Relaxed structures: WMo3N4

In WMo3N4, every Mo atom was replaced by Ti, V or Ru. Each began in the structure of WMo3N4, and the atoms and the lattice relaxed within its symmetry.

WMo3N4 (Pmm2), relaxed in r2SCAN:
{"group": "Pmm2", "cell": {"a": 2.858, "b": 5.711, "c": 4.959}, "sites": [["Mo", "1a", 0, 0, 0.9986], ["Mo", "1b", 0, 0.5, 0.9919], ["Mo", "1d", 0.5, 0.5, 0.5064], ["N", "2g", 0, 0.2425, 0.3358], ["N", "2h", 0.5, 0.2463, 0.8313], ["W", "1c", 0.5, 0, 0.5023]]}

WTi3N4 (Pmm2), spin-polarized, relaxed in PBEsol:
{"group": "Pmm2", "cell": {"a": 2.847, "b": 5.45, "c": 4.948}, "sites": [["N", "2g", 0, 0.2457, 0.3338], ["N", "2h", 0.5, 0.2507, 0.8312], ["Ti", "1a", 0, 0, 0.9987], ["Ti", "1b", 0, 0.5, 0.9976], ["Ti", "1d", 0.5, 0.5, 0.5042], ["W", "1c", 0.5, 0, 0.5027]]}

WV3N4 (Pmm2), relaxed in PBEsol:
{"group": "Pmm2", "cell": {"a": 2.763, "b": 5.339, "c": 4.77}, "sites": [["N", "2g", 0, 0.2541, 0.3298], ["N", "2h", 0.5, 0.2532, 0.8367], ["V", "1a", 0, 0, 0.9994], ["V", "1b", 0, 0.5, 0.998], ["V", "1d", 0.5, 0.5, 0.5018], ["W", "1c", 0.5, 0, 0.5011]]}

WRu3N4 (Pmm2), unstable to distortion according to a learned potential, relaxed in PBEsol:
{"group": "Pmm2", "cell": {"a": 2.728, "b": 5.821, "c": 5.021}, "sites": [["N", "2g", 0, 0.2217, 0.3725], ["N", "2h", 0.5, 0.2278, 0.8558], ["Ru", "1a", 0, 0, 0.0546], ["Ru", "1b", 0, 0.5, 0.8914], ["Ru", "1d", 0.5, 0.5, 0.3821], ["W", "1c", 0.5, 0, 0.5485]]}

WV3N4 (Pmm2), held on the lattice of WMo3N4, relaxed in r2SCAN:
{"group": "Pmm2", "cell": {"a": 2.858, "b": 5.71, "c": 4.959}, "sites": [["N", "2g", 0, 0.2471, 0.3331], ["N", "2h", 0.5, 0.2512, 0.8329], ["V", "1a", 0, 0, 0.9996], ["V", "1b", 0, 0.5, 0.9958], ["V", "1d", 0.5, 0.5, 0.504], ["W", "1c", 0.5, 0, 0.5017]]}

WV3N4 (Pmm2), held on the lattice of WMo3N4, relaxed in PBEsol:
{"group": "Pmm2", "cell": {"a": 2.844, "b": 5.673, "c": 4.932}, "sites": [["N", "2g", 0, 0.2487, 0.3325], ["N", "2h", 0.5, 0.2516, 0.8336], ["V", "1a", 0, 0, 0.9994], ["V", "1b", 0, 0.5, 0.9967], ["V", "1d", 0.5, 0.5, 0.5032], ["W", "1c", 0.5, 0, 0.5017]]}
